Relaxed structures: BaRu2As2

The amount of Si in BaRu2As2 was varied, by putting it in place of one As atom in cells of 65, 40 and 25 atoms. In each cell the atoms and the lattice relaxed.

Si substituting for As in BaRu2As2 (I4/mmm), 3.85% Si, relaxed in PBEsol:
{"group": "I4", "cell": {"a": 14.96, "c": 11.983}, "sites": [["As", "2a", 0, 0, 0.358], ["As", "8c", 0.0384, 0.8089, 0.1488], ["As", "8c", 0.0385, 0.8075, 0.8502], ["As", "8c", 0.0769, 0.6154, 0.3519], ["As", "8c", 0.0772, 0.6149, 0.6469], ["As", "8c", 0.1538, 0.231, 0.3525], ["As", "8c", 0.1542, 0.2313, 0.6471], ["Ba", "2a", 0, 0, 0.9981], ["Ba", "8c", 0.0386, 0.8074, 0.5009], ["Ba", "8c", 0.0768, 0.6155, 0.9996], ["Ba", "8c", 0.1533, 0.2301, 0.9993], ["Ru", "4b", 0, 0.5, 0.2495], ["Ru", "8c", 0.0383, 0.3075, 0.2496], ["Ru", "8c", 0.0385, 0.3082, 0.749], ["Ru", "8c", 0.0765, 0.1149, 0.2527], ["Ru", "8c", 0.0772, 0.1158, 0.7486], ["Ru", "8c", 0.1538, 0.731, 0.25], ["Ru", "8c", 0.1541, 0.7302, 0.749], ["Si", "2a", 0, 0, 0.6604]]}

Si substituting for As in BaRu2As2 (I4/mmm), 6.25% Si, relaxed in PBEsol:
{"group": "P4mm", "cell": {"a": 8.303, "c": 11.96}, "sites": [["As", "1a", 0, 0, 0.643], ["As", "1b", 0.5, 0.5, 0.3538], ["As", "1b", 0.5, 0.5, 0.6487], ["As", "2c", 0, 0.5, 0.3537], ["As", "2c", 0, 0.5, 0.6475], ["As", "4d", 0.2488, 0.2488, 0.8518], ["As", "4d", 0.2502, 0.2502, 0.1494], ["Ba", "1a", 0, 0, 0.0017], ["Ba", "1b", 0.5, 0.5, 0.0004], ["Ba", "2c", 0, 0.5, 0.0005], ["Ba", "4d", 0.2503, 0.2503, 0.5], ["Ru", "4e", 0, 0.2492, 0.7479], ["Ru", "4e", 0, 0.2509, 0.2513], ["Ru", "4f", 0.2497, 0.5, 0.7506], ["Ru", "4f", 0.2503, 0.5, 0.2515], ["Si", "1a", 0, 0, 0.339]]}

Si substituting for As in BaRu2As2 (I4/mmm), 10% Si, relaxed in PBEsol:
{"group": "I4", "cell": {"a": 9.303, "c": 11.868}, "sites": [["As", "2a", 0, 0, 0.6415], ["As", "8c", 0.0992, 0.2996, 0.1497], ["As", "8c", 0.0994, 0.2977, 0.8524], ["Ba", "2a", 0, 0, 0.0021], ["Ba", "8c", 0.1012, 0.3009, 0.5002], ["Ru", "4b", 0, 0.5, 0.2519], ["Ru", "8c", 0.0989, 0.801, 0.7478], ["Ru", "8c", 0.1004, 0.7999, 0.2526], ["Si", "2a", 0, 0, 0.3416]]}
